Cubic Li2RuZnC6N6 from first principles

This crystal was modelled from Cs2RuZnC6N6 (Fm-3m) by replacing Cs by Li.

How was it computed?
HSE06: hybrid DFT (VASP), gave the structure
r2SCAN: meta-GGA DFT (VASP), relaxed for itself
MACE-MPA-0: machine-learned potential, relaxed for itself

Computing times, on virtual CPUs of a shared Intel Xeon server
Method | k-points | One run
HSE06 (VASP) | 3×3×3 | 5.2 min on 16 CPUs
r2SCAN (VASP) | 5×5×5 | 7.5 min on 2 CPUs
rSCAN (VASP) | 5×5×5 | 12 min on 1 CPU
revPBE0 (VASP) | 3×3×3 | 4.5 min on 12 CPUs
MACE-MPA-0 | n/a | under 1 s on 1 CPU
One run is the wall time to compute the 16-atom cell from scratch, at fixed geometry with those k-points, plus any analysis of its bands, orbitals and charges, which differs between methods. Semilocal runs correct the energies, forces and stresses of HSE06 (VASP) for a coarse k-mesh, and a single run's time leaves them out.

A machine-learned potential finds that this structure, once disturbed, distorts and gains at least 196 meV per atom. The formation energy's elemental references include diamond-cubic C.

What does the calculation predict?
Method | Band gap (eV) | Formation energy (eV/atom) | Volume per atom (Å³) | Harmonic-mean electron mass (m_e)
HSE06 | 3.68 | 0.048 | 18.54 | n/a
r2SCAN | 3.16 | 0.006 | 18.44 | 0.822
MACE-MPA-0 | n/a | 0.056 | 18.49 | n/a

In HSE06 the gap is indirect.

What is known of its stability?
At 0 K, PBEsol in the program VASP finds it unstable, with imaginary vibration at the zone centre (down to 181i cm⁻¹). In HSE06 it is unstable against its elements.

Where are the atoms?
The crystal is cubic (Fm-3m). Its primitive cell in extended XYZ format, in Å:
16
Lattice="0 5.2937 5.2937 5.2937 0 5.2937 5.2937 5.2937 0" pbc="T T T"
C 3.29 5.294 5.294
C 7.297 5.294 5.294
C 5.294 3.29 5.294
C 5.294 7.297 5.294
C 5.294 5.294 3.29
C 5.294 5.294 7.297
N 2.125 5.294 5.294
N 8.463 5.294 5.294
N 5.294 2.125 5.294
N 5.294 8.463 5.294
N 5.294 5.294 2.125
N 5.294 5.294 8.463
Zn 0 0 0
Ru 5.294 5.294 5.294
Li 2.647 2.647 2.647
Li 7.94 7.94 7.94